Relaxed structures: Sc6AlN7

One point defect at a time was put into Sc6AlN7: N vacancy (site 3 of 4); N vacancy (site 4 of 4); Sc vacancy (site 3 of 3). The perfect cell has 42 atoms. Its lattice was held, and the atoms relaxed.

Sc6AlN7 (C2/m), relaxed in r2SCAN:
{"group": "C2/m", "cell": {"a": 9.92, "b": 4.464, "c": 7.016, "beta": 98.15}, "sites": [["Al", "2a", 0, 0, 0], ["N", "2b", 0, 0.5, 0], ["N", "4i", 0.0693, 0, 0.7251], ["N", "4i", 0.1426, 0.5, 0.4295], ["N", "4i", 0.2063, 0, 0.1381], ["Sc", "4i", 0.0714, 0.5, 0.7188], ["Sc", "4i", 0.1418, 0, 0.4269], ["Sc", "4i", 0.2132, 0.5, 0.1405]]}

Sc6AlN7 (C2/m), relaxed in r2SCAN+D3(BJ)-ATM:
{"group": "C2/m", "cell": {"a": 9.896, "b": 4.453, "c": 6.999, "beta": 98.15}, "sites": [["Al", "2a", 0, 0, 0], ["N", "2b", 0, 0.5, 0], ["N", "4i", 0.0694, 0, 0.7251], ["N", "4i", 0.1426, 0.5, 0.4295], ["N", "4i", 0.2063, 0, 0.1381], ["Sc", "4i", 0.0716, 0.5, 0.7188], ["Sc", "4i", 0.1417, 0, 0.427], ["Sc", "4i", 0.2131, 0.5, 0.1405]]}

A neutral N vacancy (site 3 of 4) in Sc6AlN7 (C2/m), 42-atom cell, relaxed in r2SCAN:
41
Lattice="3.9663 -2.2321 6.944 -0.9935 4.4642 6.9451 -4.9598 -6.6963 0.0011" pbc="T T T"
Sc -2.977 -4.468 1.005
Sc -0.992 -2.235 1.944
N -0.96 0.001 1.908
Sc 0.915 0.001 2.921
N -3.963 -4.477 2.987
Sc -1.972 -4.383 3.981
N -1.981 -2.239 3.965
Sc -1.976 -0.001 3.979
N -0.043 -4.478 5.04
Sc 0.015 -2.217 4.985
N -0.022 0 5.023
Sc 0.014 2.217 4.994
N -2.892 -4.477 5.98
Sc -2.966 -2.234 5.967
N 2.07 -2.22 5.982
N -2.912 0 5.978
Sc 1.948 0.004 6.033
Al -0.999 -8.887 6.911
N -1.001 -6.69 6.932
Al -0.988 -4.517 6.919
N -0.993 -2.204 6.946
Al -0.992 0.023 6.946
N -0.995 2.188 6.946
N 0.909 -4.464 7.9
N -4.038 -2.231 7.91
Sc 0.984 -2.243 7.921
N 0.917 -0.002 7.901
Sc 0.978 2.246 7.938
Sc -1.948 -2.235 8.824
Sc -1.988 -6.691 8.907
N -1.963 -4.462 8.869
N -1.964 -0.005 8.868
Sc -0.027 -4.453 9.908
N -0.023 -2.233 9.933
Sc -0.029 -0.013 9.918
N 0.003 2.246 9.933
N 1.985 0.008 10.906
Sc 1.993 2.152 10.921
N -1.04 -4.451 11.995
Sc -0.918 -2.232 11.976
Sc 1.005 -0.001 12.926

A neutral N vacancy (site 3 of 4) in Sc6AlN7 (C2/m), 42-atom cell, relaxed in PBEsol:
41
Lattice="3.9442 -2.2177 6.905 -0.9875 4.4353 6.9058 -4.9317 -6.653 0.0008" pbc="T T T"
Sc -2.963 -4.439 1
Sc -0.992 -2.221 1.935
N -0.958 0.001 1.909
Sc 0.908 0.001 2.908
N -3.94 -4.45 2.968
N -1.969 -2.227 3.944
Sc -1.96 -4.355 3.955
Sc -1.965 0 3.952
N -0.038 -4.448 5.002
Sc 0.021 -2.203 4.954
N -0.02 0 4.99
Sc 0.018 2.203 4.963
N -2.885 -4.448 5.941
Sc -2.949 -2.22 5.931
N 2.049 -2.206 5.944
N -2.901 0 5.942
Sc 1.939 0.003 5.998
N -0.995 -6.645 6.892
Al -0.982 -4.476 6.883
N -0.988 -2.197 6.909
Al -0.987 0.017 6.906
N -0.988 2.193 6.907
N 0.913 -4.434 7.86
N -4.005 -2.218 7.871
Sc 0.979 -2.229 7.879
N 0.92 -0.002 7.857
Sc 0.972 2.231 7.895
N -1.955 -4.431 8.828
Sc -1.94 -2.22 8.776
N -1.954 -0.004 8.822
Sc -1.979 -6.648 8.857
Sc -0.026 -4.423 9.857
N -0.023 -2.218 9.875
Sc -0.028 -0.013 9.867
N 0.004 2.231 9.875
N 1.974 0.01 10.846
Sc 1.984 2.137 10.854
N -1.028 -4.422 11.916
Sc -0.91 -2.218 11.909
Sc 1 0 12.85
Al -1.98 -4.413 13.781

A neutral N vacancy (site 3 of 4) in Sc6AlN7 (C2/m), 42-atom cell, relaxed in r2SCAN+D3(BJ)-ATM:
41
Lattice="3.9568 -2.2264 6.9274 -0.9911 4.4528 6.9284 -4.9479 -6.6792 0.0011" pbc="T T T"
Sc -2.971 -4.457 1.002
Sc -0.991 -2.229 1.94
N -0.958 0.001 1.905
Sc 0.914 0.001 2.916
N -3.954 -4.466 2.98
Sc -1.967 -4.374 3.97
N -1.976 -2.234 3.955
Sc -1.971 -0.001 3.968
N -0.042 -4.467 5.027
Sc 0.016 -2.212 4.973
N -0.022 0 5.011
Sc 0.014 2.212 4.982
N -2.885 -4.465 5.965
Sc -2.959 -2.229 5.953
N 2.065 -2.214 5.967
N -2.904 0 5.964
Sc 1.945 0.004 6.016
Al -0.996 -8.865 6.896
N -0.998 -6.675 6.915
Al -0.986 -4.499 6.904
N -0.991 -2.203 6.93
Al -0.99 0.023 6.929
N -0.992 2.184 6.929
N 0.907 -4.452 7.881
N -4.028 -2.226 7.892
Sc 0.981 -2.237 7.902
N 0.915 -0.002 7.881
Sc 0.975 2.24 7.919
N -1.959 -4.45 8.848
Sc -1.945 -2.229 8.805
N -1.959 -0.005 8.846
Sc -1.984 -6.674 8.885
Sc -0.027 -4.441 9.885
N -0.023 -2.227 9.909
Sc -0.028 -0.013 9.895
N 0.003 2.24 9.91
N 1.98 0.008 10.88
Sc 1.988 2.149 10.894
Sc -0.917 -2.226 11.946
N -1.036 -4.44 11.965
Sc 1.003 -0.001 12.894

A neutral N vacancy (site 4 of 4) in Sc6AlN7 (C2/m), 42-atom cell, relaxed in r2SCAN:
{"group": "P-1", "cell": {"a": 8.303, "b": 8.316, "c": 8.333, "alpha": 68.89, "beta": 86.09, "gamma": 60.19}, "sites": [["Al", "1a", 0, 0, 0], ["Al", "2i", 0.3225, 0.678, 0.678], ["N", "2i", 0.0205, 0.2505, 0.8397], ["N", "2i", 0.0814, 0.7802, 0.5063], ["N", "2i", 0.1189, 0.3108, 0.1659], ["N", "2i", 0.1691, 0.8315, 0.8312], ["N", "2i", 0.2164, 0.3576, 0.5006], ["N", "2i", 0.2529, 0.8848, 0.161], ["N", "2i", 0.3114, 0.4139, 0.8274], ["N", "2i", 0.3554, 0.9179, 0.506], ["N", "2i", 0.415, 0.4477, 0.1737], ["N", "2i", 0.4524, 0.98, 0.8311], ["Sc", "2i", 0.0506, 0.5254, 0.6661], ["Sc", "2i", 0.0961, 0.0453, 0.3342], ["Sc", "2i", 0.143, 0.5733, 0.9987], ["Sc", "2i", 0.1898, 0.0927, 0.6677], ["Sc", "2i", 0.233, 0.6234, 0.3288], ["Sc", "2i", 0.2835, 0.1433, 0.9999], ["Sc", "2i", 0.3823, 0.1927, 0.3337], ["Sc", "2i", 0.4283, 0.7124, 0.0022], ["Sc", "2i", 0.4769, 0.2345, 0.6689]]}

A neutral N vacancy (site 4 of 4) in Sc6AlN7 (C2/m), 42-atom cell, relaxed in PBEsol:
{"group": "P-1", "cell": {"a": 8.256, "b": 8.267, "c": 8.282, "alpha": 68.91, "beta": 86.06, "gamma": 60.16}, "sites": [["Al", "1a", 0, 0, 0], ["Al", "2i", 0.3229, 0.6774, 0.6776], ["N", "2i", 0.0205, 0.2523, 0.8385], ["N", "2i", 0.0807, 0.7805, 0.5056], ["N", "2i", 0.1187, 0.3106, 0.1659], ["N", "2i", 0.1682, 0.8324, 0.8321], ["N", "2i", 0.2166, 0.3576, 0.5005], ["N", "2i", 0.2542, 0.8842, 0.1619], ["N", "2i", 0.3115, 0.4129, 0.828], ["N", "2i", 0.3554, 0.9188, 0.5053], ["N", "2i", 0.414, 0.4482, 0.1731], ["N", "2i", 0.4521, 0.9801, 0.831], ["Sc", "2i", 0.0503, 0.525, 0.6663], ["Sc", "2i", 0.096, 0.0458, 0.3339], ["Sc", "2i", 0.1433, 0.5727, 0.9992], ["Sc", "2i", 0.1896, 0.0932, 0.6673], ["Sc", "2i", 0.2327, 0.6234, 0.3288], ["Sc", "2i", 0.2837, 0.1438, 0.9996], ["Sc", "2i", 0.382, 0.1924, 0.3339], ["Sc", "2i", 0.4282, 0.7127, 0.0019], ["Sc", "2i", 0.4773, 0.2337, 0.6695]]}

A neutral N vacancy (site 4 of 4) in Sc6AlN7 (C2/m), 42-atom cell, relaxed in r2SCAN+D3(BJ)-ATM:
{"group": "P-1", "cell": {"a": 8.283, "b": 8.295, "c": 8.312, "alpha": 68.89, "beta": 86.09, "gamma": 60.19}, "sites": [["Al", "1a", 0, 0, 0], ["Al", "2i", 0.3226, 0.6778, 0.6778], ["N", "2i", 0.0204, 0.2508, 0.8395], ["N", "2i", 0.0816, 0.7801, 0.5064], ["N", "2i", 0.1189, 0.3108, 0.1658], ["N", "2i", 0.1689, 0.8317, 0.8314], ["N", "2i", 0.2164, 0.3575, 0.5006], ["N", "2i", 0.253, 0.8848, 0.161], ["N", "2i", 0.3115, 0.4139, 0.8274], ["N", "2i", 0.3553, 0.9179, 0.506], ["N", "2i", 0.4151, 0.4476, 0.1738], ["N", "2i", 0.4523, 0.98, 0.8311], ["Sc", "2i", 0.0505, 0.5253, 0.6662], ["Sc", "2i", 0.096, 0.0454, 0.334], ["Sc", "2i", 0.1432, 0.5732, 0.9989], ["Sc", "2i", 0.1896, 0.0929, 0.6676], ["Sc", "2i", 0.2334, 0.6232, 0.3291], ["Sc", "2i", 0.2836, 0.1434, 0.9998], ["Sc", "2i", 0.3823, 0.1925, 0.3338], ["Sc", "2i", 0.4282, 0.7125, 0.0021], ["Sc", "2i", 0.4771, 0.2347, 0.6688]]}

A neutral Sc vacancy (site 3 of 3) in Sc6AlN7 (C2/m), 42-atom cell, relaxed in r2SCAN:
41
Lattice="3.9663 -2.2321 6.944 -0.9935 4.4642 6.9451 -4.9598 -6.6963 0.0011" pbc="T T T"
Sc -2.989 -4.457 1.009
N -0.868 -0.007 1.713
Sc -1.009 -2.2 1.983
N -4.003 -4.492 3.001
Sc 0.889 -0.008 2.992
N -1.992 -6.697 3.97
Sc -1.973 -4.488 3.989
N -1.988 -2.383 3.96
N -0.007 -4.484 5.039
Sc -0.042 -2.185 4.984
Sc -0.055 2.174 4.981
N 0.062 -0.009 5.1
Sc -2.943 -2.192 5.929
Sc -2.949 -6.699 5.985
N -2.891 -4.474 6.004
N 2.057 -2.221 5.968
N -2.948 -0.003 6.104
Al -0.97 -8.85 6.921
N -0.975 -6.658 6.947
N -0.993 -2.212 6.925
Al -1.038 0.02 6.855
N -0.99 2.11 6.929
Al -0.988 -4.495 6.958
N 0.915 -4.445 7.925
N -4.039 -2.239 7.892
N 0.963 -0.014 7.949
Sc 0.973 2.229 7.916
Sc 1.006 -2.233 7.964
N -1.957 -4.465 8.842
Sc -2.003 -2.227 8.876
N -1.974 -0.002 8.886
Sc 2.952 -0.038 8.951
Sc 0.015 -4.414 9.938
N -0.13 -2.23 9.86
Sc 0.013 -0.04 9.925
N -0.033 2.254 9.917
Sc -2.974 -4.438 10.923
N 1.985 0.153 10.914
Sc -0.906 -2.22 11.914
N -1.014 -4.438 11.994
Sc 1.02 -0.03 12.88

A neutral Sc vacancy (site 3 of 3) in Sc6AlN7 (C2/m), 42-atom cell, relaxed in PBEsol:
41
Lattice="3.9442 -2.2177 6.905 -0.9875 4.4353 6.9058 -4.9317 -6.653 0.0008" pbc="T T T"
Sc -2.977 -4.43 1.001
N -0.871 -0.005 1.717
Sc -1.008 -2.184 1.978
N -3.98 -4.462 2.978
Sc 0.888 -0.007 2.978
N -1.975 -2.365 3.94
N -1.979 -6.653 3.951
Sc -1.962 -4.457 3.961
Sc -0.046 2.162 4.95
N -0.002 -4.452 4.997
Sc -0.034 -2.174 4.956
N 0.065 -0.007 5.065
Sc -2.928 -6.657 5.949
Sc -2.927 -2.179 5.895
N 2.035 -2.212 5.931
N -2.888 -4.441 5.962
N -2.936 0 6.065
Al -1.021 0.012 6.837
N -0.971 -6.596 6.909
Al -0.983 -4.455 6.917
N -0.986 -2.209 6.887
N -0.983 2.146 6.889
N 0.921 -4.414 7.885
N -4.006 -2.227 7.853
Sc 1 -2.221 7.922
N 0.952 -0.012 7.9
Sc 0.972 2.217 7.875
N -1.952 -4.435 8.804
Sc -1.994 -2.214 8.831
N -1.96 0.002 8.832
Sc 2.935 -0.039 8.896
N -0.128 -2.215 9.803
Sc 0.013 -4.389 9.886
Sc 0.012 -0.037 9.873
N -0.032 2.239 9.86
Sc -2.956 -4.412 10.856
N 1.975 0.148 10.853
Sc -0.907 -2.208 11.849
N -1.001 -4.413 11.913
Sc 1.013 -0.031 12.806
Al -1.954 -4.422 13.784

A neutral Sc vacancy (site 3 of 3) in Sc6AlN7 (C2/m), 42-atom cell, relaxed in r2SCAN+D3(BJ)-ATM:
41
Lattice="3.9568 -2.2264 6.9274 -0.9911 4.4528 6.9284 -4.9479 -6.6792 0.0011" pbc="T T T"
Sc -2.983 -4.446 1.006
N -0.869 -0.006 1.714
Sc -1.009 -2.193 1.98
N -3.993 -4.48 2.993
Sc 0.886 -0.008 2.987
N -1.987 -6.68 3.961
Sc -1.968 -4.476 3.978
N -1.983 -2.374 3.95
N -0.007 -4.471 5.025
Sc -0.04 -2.18 4.972
Sc -0.053 2.17 4.968
N 0.06 -0.008 5.089
Sc -2.935 -2.186 5.914
Sc -2.94 -6.682 5.97
N -2.885 -4.461 5.988
N 2.052 -2.217 5.954
N -2.938 -0.002 6.088
Al -1.032 0.02 6.845
Al -0.969 -8.846 6.903
N -0.973 -6.638 6.93
Al -0.986 -4.48 6.941
N -0.99 -2.213 6.91
N -0.987 2.12 6.913
N 0.913 -4.434 7.906
N -4.03 -2.234 7.874
Sc 1.003 -2.228 7.946
N 0.955 -0.013 7.927
Sc 0.972 2.224 7.898
N -1.953 -4.454 8.823
Sc -1.999 -2.222 8.855
N -1.968 -0.001 8.862
Sc 2.944 -0.039 8.928
N -0.128 -2.225 9.838
Sc 0.015 -4.403 9.916
Sc 0.013 -0.039 9.903
N -0.032 2.248 9.894
Sc -2.966 -4.428 10.895
N 1.98 0.149 10.887
Sc -0.904 -2.215 11.886
N -1.01 -4.429 11.963
Sc 1.017 -0.031 12.849
